Computed properties of BaSrHfTiO6 (Pmmm)

This crystal was modelled from Sr2HfTiO6 (P4/mmm; itself made from SrTiO3 by substitution) by replacing 50% of the Sr by Ba in an ordered pattern.

How was it computed?
We optimised the atoms and lattice with plane-wave PBEsol in GPAW, keeping the symmetry. We then ran the hybrid HSE03 (VASP) on the result. For comparison we relaxed it with the machine-learned potential MACE-MPA-0+D3(BJ).

Computing times, on virtual CPUs of a shared Intel Xeon (Granite Rapids) server
Method | k-points | One run
PBEsol (GPAW) | 4×4×6 | 6.7 min on 2 CPUs
r2SCAN (our DFT code) | 4×4×6 | not given
HSE03 (VASP) | 3×3×3 | not given
MACE-MPA-0+D3(BJ) | n/a | under 1 s on 1 CPU
One run is the wall time to compute the 10-atom cell from scratch, at fixed geometry with those k-points, plus any analysis of its bands, orbitals and charges, which differs between methods.

A machine-learned potential finds that this structure, once disturbed, distorts and gains at least 8 meV per atom.

Where are the atoms?
The crystal is orthorhombic, Pmmm (No. 47), with a = 4.064 Å, b = 5.701 Å, c = 5.705 Å. Its sites are O 4v (1/2, 0.254, 0.260), 1g (0, 1/2, 1/2), 1a (0, 0, 0); Ti 1h (1/2, 1/2, 1/2); Ba 1e (0, 1/2, 0); Sr 1c (0, 0, 1/2); Hf 1b (1/2, 0, 0).

What does the calculation predict?
Band gap (eV): PBEsol gives 2.37, HSE03 gives 3.56
Formation energy (eV/atom): PBEsol gives −3.284, MACE-MPA-0+D3(BJ) gives −3.471
Volume per atom (Å³): PBEsol gives 13.22, MACE-MPA-0+D3(BJ) gives 13.36
Bulk modulus (GPa): PBEsol gives 177, MACE-MPA-0+D3(BJ) gives 172
Harmonic-mean electron mass (m_e): PBEsol gives 0.611
Harmonic-mean hole mass (m_e): PBEsol gives 1.21

In PBEsol the gap is indirect; the valence edge is mainly O p; the conduction edge is mainly Ti d.

What is known of its stability?
At 0 K, PBEsol finds it unstable, with imaginary vibration at the zone centre (down to 257i cm⁻¹).